MgHgCd2Se4 (I-4)

MgHgCd2Se4 was modelled from BeCdSe2 (I-42d) by replacing Be by Mg, then making a 1 + 1 superlattice of Mg and Hg (001) planes.

HSE06: hybrid DFT (VASP), gave the structure
r2SCAN: meta-GGA DFT (VASP), relaxed for itself
PET-OMat-S+D3(BJ): machine-learned potential, relaxed for itself

Computing times, on virtual CPUs of a shared Intel Xeon server
Method | k-points | One run
HSE06 (VASP) | 3×3×3 | 2.6 min on 6 CPUs
r2SCAN (VASP) | 4×4×4 | 2.4 min on 1 CPU
MGGAC (VASP) | 4×4×4 | 3.4 min on 1 CPU
rSCAN (VASP) | 4×4×4 | 3.6 min on 1 CPU
M08-SO (VASP) | 2×2×2 | 5.3 min on 1 CPU
PET-OMat-S+D3(BJ) | n/a | under 1 s on 1 CPU
One run is the wall time to compute the 8-atom cell from scratch, at fixed geometry with those k-points, plus any analysis of its bands, orbitals and charges, which differs between methods. Semilocal runs correct the energies, forces and stresses of HSE06 (VASP) for a coarse k-mesh, and a single run's time leaves them out.

Spin-orbit coupling is left out of the properties listed below, though the crystal holds Hg. The HSE06 k-mesh is coarse, which can put its gap about 0.05 eV off.

data_MgHgCd2Se4
_symmetry_space_group_name_H-M 'I-4'
_symmetry_Int_Tables_number 82
_cell_length_a 6.108
_cell_length_b 6.108
_cell_length_c 12.19
_cell_angle_alpha 90
_cell_angle_beta 90
_cell_angle_gamma 90
loop_
_atom_site_label
_atom_site_fract_x
_atom_site_fract_y
_atom_site_fract_z
Hg1 0 0.5 0.25
Mg1 0 0 0.5
Se1 0.2572 0.2548 0.1217
Cd1 0.5 0 0.25
Cd2 0 0 0

Band gap (eV): HSE06 gives 1.55, r2SCAN gives 1.09
Formation energy (eV/atom): HSE06 gives −0.804, r2SCAN gives −0.797, PET-OMat-S+D3(BJ) gives −0.613
Volume per atom (Å³): HSE06 gives 28.43, r2SCAN gives 28.37, PET-OMat-S+D3(BJ) gives 28.15
Bulk modulus (GPa): PET-OMat-S+D3(BJ) gives 49
Harmonic-mean electron mass (m_e): HSE06 gives 0.121, r2SCAN gives 0.109

In HSE06 the gap is direct; the valence edge is mainly Se p; the conduction edge is mainly Se s, Cd s and Hg s. M08-SO typically makes a semiconductor's gap 1.7 eV too wide. The hybrid M08-SO in the program VASP disagrees on the band gap, giving 3.05 eV. All-electron PBEsol in the program FLEUR disagrees on the band gap, giving 0.53 eV.

At 0 K, PET-OMat-S+D3(BJ) finds no imaginary vibration in a supercell of 64 atoms.